Computed properties of Ni8AuPdSn2 (P3m1)

Ni8AuPdSn2 was modelled from Ni8AuCuSn2 (P3m1; itself made from Ni3Sn by substitution) by replacing Cu by Pd.

Method
PBEsol: plane-wave DFT (our DFT code), gave the structure
HSE06: hybrid DFT (our DFT code), relaxed for itself
MACE-MPA-0: machine-learned potential, relaxed for itself

Computing times, on virtual CPUs of a shared AMD EPYC server
Method | k-points | One run
PBEsol (our DFT code) | 9×9×3 | 60 s on 1 CPU
r2SCAN (VASP) | 9×9×3 | not given
TM (VASP) | 9×9×3 | not given
HSE06 (our DFT code) | 9×9×3 | 96 s on 8 CPUs
MACE-MPA-0 | n/a | under 1 s on 1 CPU
One run is the wall time to compute the 12-atom cell from scratch, at fixed geometry with those k-points, plus any analysis of its bands, orbitals and charges, which differs between methods.

A machine-learned potential finds that this structure, once disturbed, distorts and gains at least 47 meV per atom. The properties listed below are for a state with no moment on Ni. HSE06 tends to make a metal's bands too wide and its moments too large, so a GGA is often nearer to measurement. The density of states is a broadened average over interpolated bands, and can be 20% or more from the value at the Fermi level itself.

Structure
data_Ni8AuPdSn2
_symmetry_space_group_name_H-M 'P3m1'
_symmetry_Int_Tables_number 156
_cell_length_a 4.161
_cell_length_b 4.161
_cell_length_c 10.213
_cell_angle_alpha 90
_cell_angle_beta 90
_cell_angle_gamma 120
loop_
_atom_site_label
_atom_site_fract_x
_atom_site_fract_y
_atom_site_fract_z
Ni1 0.3333 0.6667 0.8346
Ni2 0.6667 0.3333 0.9139
Ni3 0 0 0.74
Ni4 0 0 0.4967
Ni5 0.3333 0.6667 0.5885
Ni6 0.6667 0.3333 0.4206
Ni7 0.6667 0.3333 0.1729
Ni8 0 0 0.2456
Pd1 0.3333 0.6667 0.0907
Sn1 0.6667 0.3333 0.6681
Sn2 0.3333 0.6667 0.3427
Au1 0 0 0.9857

Properties
Formation energy (eV/atom): PBEsol gives −0.068, HSE06 gives −0.017, MACE-MPA-0 gives −0.039
Volume per atom (Å³): PBEsol gives 12.76, HSE06 gives 12.91, MACE-MPA-0 gives 13.37
Density of states within 0.4 eV of E_F (states/eV per atom): PBEsol gives 1.19, HSE06 gives 0.55

It has no band gap in PBEsol, and the states at the Fermi level are mainly Ni d. It has none in HSE06 either.

Stability
At 0 K, MACE-MPA-0 finds almost no stiffness against one strain.